Crystal record: Mg2HgZnSeTe3 (P1)

Mg2HgZnSeTe3 was derived from Hg3ZnSeTe3 (Pmm2; itself made from HgTe by substitution) by replacing 66.7% of the Hg by Be in an ordered pattern, then replacing Be by Mg, then rearranging the Mg and Hg atoms into a pattern of space group P1.

HSE06: hybrid DFT (VASP), gave the structure
r2SCAN: meta-GGA DFT (VASP), relaxed for itself

Computing times, on virtual CPUs of a shared Intel Xeon server
Method | k-points | One run
HSE06 (VASP) | 2×2×2 | 6.5 min on 8 CPUs
r2SCAN (VASP) | 4×4×3 | 3.6 min on 12 CPUs
mBEEF (VASP) | 4×4×3 | 12 min on 4 CPUs
MN12-SX (VASP) | 2×2×2 | 2.7 min on 16 CPUs
One run is the wall time to compute the 16-atom cell from scratch, at fixed geometry with those k-points, plus any analysis of its bands, orbitals and charges, which differs between methods. Semilocal runs correct the energies, forces and stresses of HSE06 (VASP) for a coarse k-mesh, and a single run's time leaves them out.

Spin-orbit coupling is left out of the properties listed below, though the crystal holds Hg and Te. The HSE06 k-mesh is coarse, which can put its gap about 0.05 eV off.

Triclinic, P1 (No. 1), with a = 7.704 Å, b = 7.721 Å, c = 8.895 Å, α = 90.0°, β = 90.0°, γ = 109.8°
Zn (0.995, 0.505, 0.000), (0.500, 0.002, 0.999)
Se (0.882, 0.124, 0.498), (0.375, 0.616, 0.498)
Te (0.881, 0.622, 0.251), (0.375, 0.127, 0.240), (0.890, 0.625, 0.748), (0.372, 0.115, 0.755), (0.867, 0.135, 0.999), (0.366, 0.635, 0.006)
Mg (0.991, 0.004, 0.259), (0.499, 0.509, 0.262), (0.018, 0.482, 0.498), (0.988, 0.006, 0.739)
Hg (1/2, 0.991, 0.496), (0.503, 0.502, 0.752)

At 0 K, the machine-learned potential PET-OMat-S finds no imaginary vibration at the zone centre. In HSE06 another ordering, of space group Amm2, lies 10 meV/atom lower.

Property | HSE06 | r2SCAN
Band gap (eV) | 1.69 | 1.28
Formation energy (eV/atom) | −0.790 | −0.773
Volume per atom (Å³) | 31.12 | 31.03

In HSE06 the gap is direct in this ordered cell; the valence edge is mainly Te p; the conduction edge is mainly Hg s and Te s. PBEsol in the program VASP disagrees on the band gap, giving 0.83 eV.